Computed properties of WPtSe2Te2 (P3m1)

WPtSe2Te2 was derived from TaPtSe2Te2 (P3m1; itself made from PtSe2 by substitution) by replacing Ta by W.

Structure relaxed by rev-vdW-DF2 in the program VASP.

Computing times, on virtual CPUs of a shared server
Method | k-points | One run
rev-vdW-DF2 (VASP) | 12×12×4 | not given
r2SCAN (GPAW) | 12×12×4 | 3.8 min on 4 CPUs
One run is the wall time to compute the 6-atom cell from scratch, at fixed geometry with those k-points, plus any analysis of its bands, orbitals and charges, which differs between methods.

A machine-learned potential finds that this structure, once disturbed, distorts and gains at least 86 meV per atom.

Method | Formation energy (eV/atom) | Volume per atom (Å³)
rev-vdW-DF2 | −0.124 | 24.15

It has no band gap in rev-vdW-DF2.

{"space_group": "P3m1 (No. 156)", "abc_angstrom": [3.694, 3.694, 12.259], "angles": [90, 90, 120], "sites": [["Se", "1c", 0.6667, 0.3333, 0.8646], ["Se", "1b", 0.3333, 0.6667, 0.6465], ["Te", "1c", 0.6667, 0.3333, 0.3812], ["Te", "1b", 0.3333, 0.6667, 0.1036], ["W", "1a", 0, 0, 0.5266], ["Pt", "1a", 0, 0, 0.9776]]}